Relaxed structures from a DFT study of Na on Pb's site in Pb2ZrTiO6 (R3m)

They can include metastable forms and reference structures, such as a clean host or a free molecule. Learned potentials proposed many of the starting structures, and made any amorphous part.

A periodic cell (1 Na, 36 O, 11 Pb, 6 Ti and 6 Zr atoms, charge +3), relaxed in HSE06:
60
Lattice="5.7339 -6.621 -4.7477 -2.867 8.2762 -4.7477 5.7339 6.621 4.7477" pbc="T T T"
O 4.144 2.7 -7.587
O 3.059 0.1 -7.429
Ti 2.784 1.75 -6.273
O 4.797 5.223 -5.366
O 7.488 6.109 -5.418
O 5.477 -1.629 -5.284
O 2.614 3.383 -5.31
O 1.496 6.029 -5.266
O 4.59 1.407 -5.248
Pb 5.714 3.286 -4.67
Zr 2.81 4.941 -3.887
Zr 5.8 -0.094 -3.835
Zr 8.602 5.126 -3.824
O 6.032 1.777 -2.987
O 4.299 3.85 -2.996
O 6.922 4.301 -3
O 1.361 8.661 -3
O 3.171 -3.164 -2.901
O 4.028 -0.625 -2.908
O 3.229 6.774 -2.937
O 7.145 -1.152 -2.755
O 0.148 1.69 -2.77
O 1.316 4.254 -2.803
O 3.9 9.743 -2.802
O 7.084 8.969 -2.718
Pb 2.904 1.643 -2.609
Pb 5.816 -3.445 -2.536
Pb 8.677 1.822 -2.536
Pb 5.708 6.6 -2.497
Pb -0.08 6.626 -2.437
Pb 2.839 11.601 -2.277
Ti 2.928 -1.694 -1.503
Ti 8.723 -1.534 -1.469
Ti 5.736 3.291 -1.49
Ti 2.742 8.162 -1.541
Ti 0.022 3.274 -1.437
O 4.409 2.261 -0.709
O 2.57 -0.064 -0.646
O 7.24 2.644 -0.611
O 5.479 4.965 -0.649
O 1.577 7.174 -0.591
O 4.323 7.713 -0.577
O 2.123 9.914 -0.649
O 4.379 12.039 -0.648
O 10.102 2.354 -0.526
O 8.401 -0.157 -0.362
O 1.46 2.711 -0.439
O 7.36 7.36 -0.381
Pb 5.714 0.091 -0.108
Pb 2.964 4.845 -0.073
Pb 8.573 4.951 -0.102
Pb 5.722 9.908 -0.068
Zr 2.847 1.514 0.794
Zr 8.649 1.732 0.885
Zr 5.678 6.633 0.871
O 3.647 3.286 1.737
O 6.805 5.18 1.831
O 4.227 10.55 1.837
O 4.028 6.003 1.882
Na 5.732 6.714 4.602

A periodic cell (1 Na, 36 O, 11 Pb, 6 Ti and 6 Zr atoms, charge +3), relaxed in DD-RSH-CAM:
60
Lattice="5.7339 -6.621 -4.7477 -2.867 8.2762 -4.7477 5.7339 6.621 4.7477" pbc="T T T"
O 3.164 0.087 -7.5
Ti 2.683 1.51 -6.231
O 2.891 3.425 -5.641
O 5.429 -1.628 -5.413
O 4.367 5.71 -5.354
O 1.572 5.976 -5.354
O 4.38 1.067 -5.347
O 7.276 5.926 -5.235
Pb 5.623 3.3 -4.763
Pb 3.119 8.24 -4.749
Zr 5.617 0.02 -3.915
O 6.675 -4.546 -3.772
Zr 2.78 4.949 -3.827
Zr 8.561 5.025 -3.834
O 3.588 -3.309 -2.952
O 6.786 -1.417 -2.965
O 4.317 3.999 -2.964
O 7.293 8.772 -2.871
O 4.313 9.177 -2.855
O 4.016 -0.609 -2.844
O 5.754 1.717 -2.831
O 7.074 4.155 -2.8
O 3.046 6.682 -2.838
O 1.512 8.99 -2.767
O 1.365 4.076 -2.75
Pb 8.658 1.57 -2.456
Pb 3.047 1.667 -2.511
Pb -0.127 6.529 -2.422
Pb 5.506 6.503 -2.404
Pb 3.016 11.434 -2.41
Pb 5.662 -3.119 -2.252
Ti -0.164 3.328 -1.638
Ti 8.743 -1.766 -1.451
Ti 5.859 3.312 -1.47
Ti 2.792 -1.488 -1.39
Ti 2.81 8.234 -1.421
O 10.032 2.373 -0.696
O 8.448 -0.035 -0.613
O 4.302 2.428 -0.582
O 5.595 4.945 -0.554
O 7.168 2.589 -0.468
O 1.548 7.316 -0.451
O 4.36 7.517 -0.539
O 2.916 9.893 -0.522
O 4.458 12.275 -0.546
O 2.641 0.02 -0.424
O 7.246 7.386 -0.41
O 1.36 2.67 -0.249
Pb 5.502 9.814 -0.15
Na 0.101 -0.028 -0.081
Pb 8.64 4.811 0.017
Pb 2.831 4.978 -0.014
Zr 8.823 1.491 0.859
Zr 3.119 1.742 0.853
Zr 5.724 6.561 0.959
O 4.366 10.612 1.823
O 4.011 5.892 1.877
O 5.763 8.313 1.925
O 3.185 3.406 1.961
O 7.144 5.518 1.985

A periodic cell (1 Na, 36 O, 11 Pb, 6 Ti and 6 Zr atoms, charge +1), relaxed in DD-RSH-CAM:
60
Lattice="5.7339 -6.621 -4.7477 -2.867 8.2762 -4.7477 5.7339 6.621 4.7477" pbc="T T T"
O 3.014 0.178 -7.537
Ti 2.696 1.549 -6.182
O 4.416 0.973 -5.402
O 3.082 3.323 -5.409
O 5.695 -1.637 -5.337
O 1.442 5.783 -5.282
O 4.345 5.884 -5.277
O 7.228 5.873 -5.27
Pb 5.613 3.251 -4.761
Pb 3.063 8.079 -4.768
Zr 5.716 -0.004 -3.879
Zr 2.776 4.843 -3.873
Zr 8.536 5.084 -3.819
O 7.221 -0.856 -2.869
O 4.148 -0.819 -2.892
O 5.689 1.765 -2.883
O 4.426 4.155 -2.904
O 2.975 6.638 -2.878
O 4.243 9.036 -2.868
O 1.39 3.983 -2.769
O 7.115 4.123 -2.815
O 1.482 8.979 -2.753
O 7.306 9.083 -2.719
Pb 5.827 -3.34 -2.452
Pb 5.422 6.433 -2.474
Pb 2.966 1.481 -2.439
Pb 8.552 1.559 -2.386
Pb -0.05 6.571 -2.38
Ti -0.163 3.343 -1.583
Ti 8.656 -1.709 -1.479
Ti 5.827 3.323 -1.49
Ti 2.838 8.308 -1.458
Ti 2.915 -1.645 -1.415
O 2.998 -0.01 -0.571
O 8.618 0.017 -0.562
O 4.327 2.517 -0.593
O 7.171 2.51 -0.559
O 4.317 7.437 -0.567
O 1.418 2.442 -0.466
O 10.017 2.545 -0.535
O 5.724 4.959 -0.55
O 1.522 7.384 -0.524
O 2.992 9.906 -0.512
O 4.35 12.389 -0.528
O 7.252 7.469 -0.354
Na 11.277 -0.163 -0.142
Pb 5.498 9.865 -0.054
Pb 8.56 4.837 0.046
Pb 2.815 5.066 0.012
O 1.082 1.565 0.626
Zr 3.157 1.729 0.811
Zr 8.702 1.565 0.939
Zr 5.706 6.605 0.921
O 8.549 3.381 1.886
O 4.173 5.75 1.891
O 5.596 8.366 1.916
O 4.397 10.767 1.899
O 2.852 3.371 1.952
O 7.163 5.705 1.975
Pb 5.981 3.388 2.354

A periodic cell (1 Na, 36 O, 11 Pb, 6 Ti and 6 Zr atoms, charge -1), relaxed in DD-RSH-CAM:
60
Lattice="5.7339 -6.621 -4.7477 -2.867 8.2762 -4.7477 5.7339 6.621 4.7477" pbc="T T T"
Na 2.872 1.666 -9.415
O 4.229 2.451 -7.558
Pb 2.909 4.92 -7.123
Ti 2.871 1.651 -6.283
O 5.718 -1.671 -5.341
O 4.297 0.829 -5.324
O 2.863 3.314 -5.331
O 1.41 5.794 -5.328
O 4.322 5.786 -5.338
O 7.168 5.802 -5.338
Pb 2.867 -1.659 -4.723
Pb -0.011 3.324 -4.722
Pb 5.738 3.319 -4.729
Pb 2.882 8.301 -4.714
Zr 5.733 -0.008 -3.861
Zr 2.865 4.965 -3.862
Zr 8.597 5.032 -3.859
O 4.2 -0.868 -2.886
O 7.25 -0.885 -2.891
O 5.729 1.745 -2.89
O 1.347 4.077 -2.883
O 4.374 4.074 -2.892
O 7.087 4.082 -2.902
O 2.874 6.719 -2.897
O 1.51 9.039 -2.9
O 4.224 9.05 -2.904
O 8.612 6.695 -2.811
O 7.227 9.05 -2.816
Pb 2.887 1.658 -2.385
Pb 8.604 1.707 -2.389
Pb -0.05 6.631 -2.378
Pb 5.765 6.675 -2.381
Ti 2.863 -1.653 -1.486
Ti 8.624 -1.639 -1.486
Ti 0.006 3.289 -1.488
Ti 5.734 3.314 -1.494
Ti 2.86 8.275 -1.495
O 2.847 -0.009 -0.595
O 8.605 -0.008 -0.595
O 1.417 2.482 -0.584
O 4.309 2.484 -0.6
O 7.156 2.493 -0.603
O 10.038 2.479 -0.588
O 5.731 4.959 -0.592
O 1.439 7.45 -0.589
O 7.167 7.447 -0.569
O 4.293 7.457 -0.591
O 2.863 9.917 -0.61
O 4.307 12.402 -0.593
Pb 2.871 4.934 0.036
Zr 2.816 1.612 0.892
Zr 8.666 1.626 0.891
Zr 5.737 6.622 0.887
O 2.853 3.396 1.843
O 8.595 3.403 1.849
O 4.219 5.731 1.863
O 7.229 5.728 1.872
O 5.722 8.364 1.877
O 4.369 10.7 1.85
Pb 5.76 3.309 2.354

A periodic cell (1 Na, 36 O, 11 Pb, 6 Ti and 6 Zr atoms, net moment 1 μB), relaxed in DD-RSH-CAM:
60
Lattice="5.7339 -6.621 -4.7477 -2.867 8.2762 -4.7477 5.7339 6.621 4.7477" pbc="T T T"
O 4.2 2.436 -7.54
Ti 2.984 1.612 -6.247
O 2.774 3.291 -5.358
O 5.745 -1.686 -5.32
O 4.265 0.786 -5.268
O 1.407 5.806 -5.321
O 4.306 5.771 -5.329
O 7.153 5.765 -5.347
Pb 5.851 3.343 -4.765
Pb 2.951 -1.562 -4.741
Pb 0.017 3.328 -4.733
Pb 2.791 8.232 -4.723
Zr 5.801 0.007 -3.851
Zr 2.897 4.921 -3.89
Zr 8.614 5.084 -3.866
O 4.226 -0.87 -2.889
O 5.727 1.753 -2.895
O 4.363 4.043 -2.883
O 1.312 4.102 -2.888
O 7.072 4.12 -2.91
O 2.783 6.673 -2.892
O 8.47 6.779 -2.853
O 1.477 9 -2.904
O 4.175 9.04 -2.901
O 7.262 -0.913 -2.847
O 7.17 9.05 -2.793
Pb 8.759 1.827 -2.492
Pb 5.82 -3.257 -2.398
Pb 2.971 1.628 -2.395
Pb 0.215 6.563 -2.411
Pb 5.821 6.626 -2.367
Ti 2.854 -1.672 -1.488
Ti 8.624 -1.59 -1.47
Ti 0.033 3.283 -1.464
Ti 5.708 3.32 -1.522
Ti 2.904 8.304 -1.491
O 2.862 -0.021 -0.602
O 1.402 2.447 -0.574
O 4.303 2.469 -0.604
O 7.151 2.502 -0.597
O 10.03 2.476 -0.592
O 5.678 4.947 -0.598
O 1.431 7.438 -0.584
O 4.28 7.473 -0.566
O 2.812 9.905 -0.579
O 4.295 12.403 -0.58
O 8.66 -0.031 -0.526
O 7.164 7.395 -0.548
Na 0.046 0.087 -0.03
Pb 2.927 4.91 0.033
Zr 8.471 1.718 0.768
Zr 2.797 1.588 0.899
Zr 5.772 6.621 0.878
O 2.867 3.368 1.835
O 8.628 3.359 1.875
O 4.237 5.705 1.878
O 7.239 5.693 1.87
O 5.679 8.36 1.878
O 4.308 10.675 1.856
Pb 5.675 3.372 2.351

A periodic cell (1 Na, 36 O, 11 Pb, 6 Ti and 6 Zr atoms, charge +2, net moment 1 μB), relaxed in DD-RSH-CAM:
60
Lattice="5.7339 -6.621 -4.7477 -2.867 8.2762 -4.7477 5.7339 6.621 4.7477" pbc="T T T"
O 3.03 0.149 -7.544
O 1.619 2.45 -7.484
Pb 2.83 5.059 -7.052
Ti 2.686 1.556 -6.166
O 4.393 0.994 -5.406
O 5.612 -1.635 -5.339
O 3.013 3.32 -5.333
O 1.449 5.808 -5.296
O 4.304 5.868 -5.301
O 7.165 5.857 -5.251
Pb 5.549 3.272 -4.772
Pb 3.161 8.108 -4.775
Zr 5.765 -0.029 -3.915
Zr 8.492 5.058 -3.868
Zr 2.73 4.864 -3.816
O 7.207 -0.893 -2.866
O 4.161 -0.776 -2.871
O 5.613 1.754 -2.889
O 4.391 4.169 -2.892
O 4.29 9.091 -2.863
O 7.094 4.108 -2.81
O 2.999 6.68 -2.849
O 1.343 4.031 -2.71
O 1.538 9.016 -2.735
Pb 3.177 1.47 -2.531
Pb 5.435 6.432 -2.463
Pb 8.594 1.516 -2.407
Pb -0.19 6.546 -2.432
Ti -0.229 3.387 -1.682
Ti 8.649 -1.748 -1.501
Ti 5.865 3.337 -1.489
Ti 2.83 8.252 -1.456
Ti 2.848 -1.599 -1.39
O 8.594 -0.003 -0.561
O 4.336 2.511 -0.577
O 9.978 2.545 -0.575
O 4.342 7.454 -0.553
O 2.936 0.008 -0.499
O 7.156 2.507 -0.548
O 5.707 4.959 -0.529
O 1.539 7.395 -0.493
O 3.028 9.91 -0.527
O 4.332 12.425 -0.517
O 1.356 2.434 -0.434
O 7.228 7.459 -0.365
Pb 5.475 9.763 -0.144
Pb 8.613 4.824 0.045
Pb 2.912 5.057 0.019
O 1.037 1.584 0.488
Zr 3.24 1.705 0.82
Zr 8.772 1.562 0.906
Zr 5.75 6.588 0.952
O 2.844 3.347 1.921
O 8.567 3.375 1.891
O 4.157 5.772 1.899
O 5.567 8.379 1.908
O 4.366 10.789 1.868
O 7.191 5.724 2.017
Pb 6.084 3.215 2.297
Na 5.54 6.313 4.524

A periodic cell (1 Na, 36 O, 11 Pb, 6 Ti and 6 Zr atoms, charge +3), relaxed in DD-RSH-CAM:
60
Lattice="5.7339 -6.621 -4.7477 -2.867 8.2762 -4.7477 5.7339 6.621 4.7477" pbc="T T T"
O 4.199 2.725 -7.582
O 3.022 0.15 -7.445
Pb 2.995 4.76 -7.248
Ti 2.727 1.74 -6.265
O 7.503 6.078 -5.455
O 4.849 5.217 -5.409
O 5.499 -1.64 -5.263
O 4.569 1.412 -5.282
O 2.644 3.405 -5.306
O 1.472 6 -5.242
Pb 5.694 3.28 -4.69
Zr 2.755 4.903 -3.852
Zr 5.855 -0.123 -3.798
Zr 8.559 5.173 -3.823
O 5.987 1.791 -3.016
O 4.308 3.873 -3.021
O 6.917 4.288 -3.014
O 1.38 8.64 -3.01
O 3.134 -3.13 -2.912
O 4.077 -0.635 -2.884
O 3.195 6.736 -2.92
O 1.274 4.198 -2.793
O 3.913 9.783 -2.826
O 7.19 -1.129 -2.718
O 7.151 9.064 -2.737
Pb 3.006 1.59 -2.581
Pb 8.717 1.892 -2.525
Pb 5.602 6.553 -2.452
Pb -0.14 6.682 -2.383
Pb 2.867 11.623 -2.292
Ti 2.945 -1.721 -1.49
Ti 8.729 -1.509 -1.459
Ti 5.762 3.277 -1.537
Ti 2.692 8.156 -1.513
Ti 0.061 3.285 -1.418
O 4.424 2.239 -0.773
O 2.619 -0.068 -0.655
O 5.458 4.965 -0.685
O 2.083 9.865 -0.666
O 4.363 12.057 -0.666
O 7.246 2.667 -0.641
O 1.536 7.164 -0.588
O 4.276 7.698 -0.586
O 10.064 2.415 -0.537
O 8.469 -0.139 -0.358
O 1.448 2.668 -0.445
O 7.297 7.422 -0.42
Pb 5.702 0.039 -0.063
Na -0.01 0.125 -0.078
Pb 8.628 4.917 -0.052
Pb 3.045 4.834 -0.037
Pb 5.669 9.916 -0.019
Zr 2.866 1.5 0.775
Zr 8.658 1.735 0.883
Zr 5.68 6.65 0.896
O 3.726 3.242 1.666
O 6.796 5.205 1.811
O 4.182 10.581 1.803
O 4.046 5.949 1.866
O 5.789 8.321 1.98

A periodic cell (36 O, 12 Pb, 6 Ti and 6 Zr atoms), relaxed in DD-RSH-CAM:
60
Lattice="5.7339 -6.621 -4.7477 -2.867 8.2762 -4.7477 5.7339 6.621 4.7477" pbc="T T T"
O 4.29 2.433 -7.674
Ti 2.812 1.629 -6.241
O 4.328 0.837 -5.354
O 5.692 -1.676 -5.343
O 2.948 3.308 -5.342
O 1.449 5.807 -5.338
O 4.329 5.801 -5.348
O 7.167 5.795 -5.32
Pb 5.625 3.291 -4.752
Pb 3.014 8.24 -4.761
Pb 2.902 -1.691 -4.739
Zr 5.746 -0.008 -3.881
Zr 2.79 4.931 -3.889
Zr 8.548 4.945 -3.871
O 4.199 -0.871 -2.904
O 7.223 -0.902 -2.9
O 5.663 1.752 -2.892
O 1.347 4.045 -2.863
O 4.377 4.136 -2.928
O 7.069 4.074 -2.868
O 2.981 6.703 -2.894
O 8.715 6.705 -2.88
O 1.576 9.041 -2.868
O 7.317 9.039 -2.869
O 4.262 9.075 -2.913
Pb 5.878 -3.321 -2.416
Pb 2.931 1.639 -2.4
Pb 8.725 1.585 -2.419
Pb 5.527 6.497 -2.443
Pb -0.198 6.588 -2.441
Ti 2.91 -1.667 -1.5
Ti 8.66 -1.69 -1.497
Ti 0.04 3.304 -1.506
Ti 5.785 3.268 -1.5
Ti 2.822 8.248 -1.502
O 2.855 -0.009 -0.6
O 8.578 -0.014 -0.592
O 1.403 2.466 -0.588
O 4.29 2.48 -0.612
O 7.127 2.482 -0.56
O 10.028 2.471 -0.605
O 5.695 4.95 -0.595
O 1.487 7.444 -0.555
O 4.318 7.452 -0.603
O 2.963 9.919 -0.587
O 4.337 12.412 -0.593
O 7.225 7.456 -0.537
Pb 0.152 0.021 -0.007
Pb 2.872 4.956 0.015
Pb 5.588 9.858 -0.018
Zr 2.965 1.637 0.88
Zr 8.688 1.618 0.875
Zr 5.756 6.581 0.858
O 5.648 8.353 1.844
O 4.378 10.726 1.835
O 2.851 3.401 1.856
O 8.578 3.388 1.854
O 7.234 5.708 1.859
O 4.185 5.774 1.853
Pb 5.936 3.249 2.32
